Ta8VCrC8 (P4/m)

Ta8VCrC8 was derived from Ta4NbC4 (I4/m) by replacing Nb by Cr, then replacing 50% of the Cr by V in an ordered pattern.

Structure relaxed by r2SCAN in the program VASP. Relaxed separately: PBEsol (VASP) and the machine-learned potential PET-OMat-S.

Computing times, on virtual CPUs of a shared Intel Xeon server
Method | k-points | One run
r2SCAN (VASP) | 8×5×5 | not given
r2SCAN (GPAW) | 8×5×5 | 13 min on 8 CPUs
PBEsol (VASP) | 8×5×5 | not given
PET-OMat-S | n/a | under 1 s on 1 CPU
PBEsol+DMFT (w2dynamics) | 8×6×6 | not given
One run is the wall time to compute the 18-atom cell from scratch, at fixed geometry with those k-points, plus any analysis of its bands, orbitals and charges, which differs between methods. DMFT's k-points and times are for primitive cells, which can have fewer atoms, and one run covers its bands and all the iterations of its loop.

r2SCAN tends to overstate a metal's moments. The formation energy's elemental references include diamond-cubic C. The spins were started parallel, and another order may lie lower.

{"space_group": "P4/m (No. 83)", "abc_angstrom": [6.942, 6.942, 4.441], "angles": [90, 90, 90], "sites": [["C", "4j", 0.2934, 0.0979, 0], ["C", "4k", 0.2049, 0.404, 0.5], ["V", "1a", 0, 0, 0], ["Cr", "1d", 0.5, 0.5, 0.5], ["Ta", "4j", 0.1872, 0.388, 0], ["Ta", "4k", 0.3084, 0.1139, 0.5]]}

Property | Method and value
Formation energy (eV/atom) | r2SCAN gives −0.660, PBEsol gives −0.608, PET-OMat-S gives −0.584
Spin moment per atom (μB) | r2SCAN gives 0.14, PBEsol gives 0.06
Volume per atom (Å³) | r2SCAN gives 11.89, PBEsol gives 11.50, PET-OMat-S gives 11.85
Bulk modulus (GPa) | PET-OMat-S gives 248

It has no band gap in r2SCAN, and the states at the Fermi level are mainly Ta d and V d. Dynamical mean-field theory (PBEsol+DMFT in w2dynamics; U = 4.5 eV and J = 0.7 eV on Cr d; U = 4.9 eV and J = 0.64 eV on V d) describes the paramagnet at 600 K. Such results depend on U and J. The paramagnet is a metal whose quasiparticles are damped, so its mass enhancement is rough. It has a mass enhancement of 1.8 and unscreened d moments of up to 1.5 μB.

At 0 K, PET-OMat-S finds it unstable, with imaginary vibration at the zone centre (down to 81i cm⁻¹). Its r2SCAN energy of mixing from Ta4CrC4 and Ta4VC4 in the I4/m structure is −25 meV/atom.